Crystal record: PbNbN2 (R-3m)

This crystal was derived from PbTiN2 (R-3m; itself made from ScN by substitution) by replacing Ti by Nb.

Structure relaxed by PBEsol in the program GPAW. Relaxed separately: the machine-learned potential PET-MAD-S 1.6.

Computing times, on virtual CPUs of a shared server
Method | k-points | One run
PBEsol (GPAW) | 13×13×13 | 8 min on 8 CPUs
rSCAN (VASP) | 13×13×13 | not given
PET-MAD-S 1.6 | n/a | 1.3 s on 1 CPU
One run is the wall time to compute the 4-atom cell from scratch, at fixed geometry with those k-points, plus any analysis of its bands, orbitals and charges, which differs between methods.

A machine-learned potential finds that this structure, once disturbed, distorts and gains at least 93 meV per atom. The density of states is a broadened average over interpolated bands, and can be 20% or more from the value at the Fermi level itself.

The crystal is trigonal (R-3m). Its primitive cell in JSON:
{"lattice_angstrom": [[-3.1355, 0.0, 0.0], [1.5677, -2.7154, 0.0], [1.5677, 0.9051, 6.7245]], "species": ["N", "N", "Nb", "Pb"], "fractional": [[0.439, 0.7195, 0.1586], [0.561, 0.2805, 0.8414], [0.0, 0.0, 0.0], [0.0, 0.5, 0.5]]}

Formation energy (eV/atom): PBEsol gives −0.418, PET-MAD-S 1.6 gives −0.454
Volume per atom (Å³): PBEsol gives 14.31, PET-MAD-S 1.6 gives 14.72
Density of states at E_F (states/eV per atom): PBEsol gives 0.12

It has no band gap in PBEsol.

At 0 K, PET-MAD-S 1.6 finds it unstable against strain.